Crystal record: CaMgHf2O6 (Imm2)

CaMgHf2O6 was derived from CaTiO3 (Imma) by replacing 50% of the Ca by Sr in an ordered pattern, then replacing Ti by Hf, then replacing Sr by Mg.

Method
The geometry is from r2SCAN (our DFT code, 500 eV cutoff) under symmetry constraints. Single-point runs followed with G0W0@PBEsol (VASP). Values from PBEsol (our DFT code) follow a separate relaxation.

Computing times, on virtual CPUs of a shared AMD EPYC server
Method | k-points | One run
r2SCAN (our DFT code) | 6×6×6 | 63 s on 1 CPU
PBEsol (our DFT code) | 6×6×6 | 39 s on 1 CPU
r2SCAN+D3(BJ)-ATM (our DFT code) | 6×6×6 | 43 s on 1 CPU
MS0 (VASP) | 6×6×6 | not given
DD-PBE0 (VASP) | 3×3×3 | not given
HSE06 (VASP) | 3×3×3 | not given
G0W0@PBEsol (VASP) | 3×3×3 | not given
evGW0@r2SCAN (VASP) | 3×3×3 | not given
G0W0+BSE (VASP) | 5×5×5 | not given
One run is the wall time to compute the 10-atom cell from scratch, at fixed geometry with those k-points, plus any analysis of its bands, orbitals and charges, which differs between methods. One run of DD-PBE0 (VASP) leaves out the run for its permittivity. Semilocal runs correct the energies, forces and stresses of HSE06 (VASP) for a coarse k-mesh, and a single run's time leaves them out. The time of a method with +BSE in its name includes its semilocal bands and screening, but not the run whose gap it borrows.

The G0W0@PBEsol gap is rough, as its basis and k-mesh aren't fully converged. A static permittivity above about 25 can be sensitive to the pseudopotential for Hf. Programs then differ by 10 to 40%, and two that agree can share an error.

Structure
{"space_group": "Imm2 (No. 44)", "abc_angstrom": [5.726, 7.846, 5.445], "angles": [90, 90, 90], "sites": [["O", "2a", 0, 0, 0.8359], ["O", "2b", 0, 0.5, 0.1178], ["O", "8e", 0.2343, 0.1747, 0.2683], ["Mg", "2a", 0, 0, 0.4515], ["Ca", "2b", 0.5, 0, 0.0253], ["Hf", "4d", 0, 0.2503, 0.9981]]}

Properties
Property | Method and value
Band gap (eV) | r2SCAN gives 4.42, G0W0@PBEsol gives 5.56, PBEsol gives 3.75
Formation energy (eV/atom) | r2SCAN gives −3.461, PBEsol gives −3.244
Volume per atom (Å³) | r2SCAN gives 12.23, PBEsol gives 12.14
Mean static permittivity | r2SCAN gives 28.1, PBEsol gives 30.4

In r2SCAN the gap is direct; the valence edge is mainly O p. The self-consistent evGW0@r2SCAN in the program VASP gives a band gap of 6.04 eV. Excitons were added by the Bethe-Salpeter equation (G0W0+BSE, in VASP), on PBEsol bands moved rigidly to the gap of G0W0@PBEsol. The equation's k-mesh and limited bands can put its refractive index 5% off, or 10% near the absorption edge. Too narrow a borrowed gap puts the excitons too low by as much, and an index too high. In G0W0+BSE, the mean refractive index at 589 nm is 2.10.

Stability
At 0 K, r2SCAN finds no imaginary vibration at the zone centre, though the machine-learned potential MACE-MPA-0 finds it unstable, with imaginary vibration in a supercell of 80 atoms (down to 96i cm⁻¹).